Hexagonal ReSTe from first principles

The starting structure is that of MoS2 (P6_3/mmc), with half of the S replaced by Te and Mo replaced by Re in one ordered arrangement.

Method
GPAW relaxed the cell in PBE+D3(BJ), with GPAW's PBE PAW data sets, plane waves to 500 eV, Gaussian smearing of 0.1 eV, D3(BJ) dispersion. That geometry also served for r2SCAN (VASP).

Computing times, on virtual CPUs of a shared server
Method | k-points | One run
PBE+D3(BJ) (GPAW) | 14×14×3 | 3.3 min on 2 CPUs
r2SCAN (VASP) | 14×14×3 | not given
One run is the wall time to compute the 6-atom cell from scratch, at fixed geometry with those k-points, plus any analysis of its bands, orbitals and charges, which differs between methods.

A machine-learned potential finds that this structure, once disturbed, distorts and gains at least 70 meV per atom. The density of states is a broadened average over interpolated bands, and can be 20% or more from the value at the Fermi level itself. The formation energy's elemental references include the S8 molecule. The spins were started parallel, and another order may lie lower.

Structure
Hexagonal, P-6m2 (No. 187), with a = 3.296 Å, c = 12.720 Å
S 2h (1/3, 2/3, 0.1147)
Te 2i (2/3, 1/3, 0.3486)
Re 1e (2/3, 1/3, 0), 1d (1/3, 2/3, 1/2)

Properties
Property | PBE+D3(BJ) | r2SCAN
Formation energy (eV/atom) | −0.078 | n/a
Spin moment per atom (μB) | 0.07 | 0.13
Volume per atom (Å³) | 19.94 | n/a
Density of states at E_F (states/eV per atom) | 0.78 | 0.58

It has no band gap in PBE+D3(BJ), and the states at the Fermi level are mainly Re d.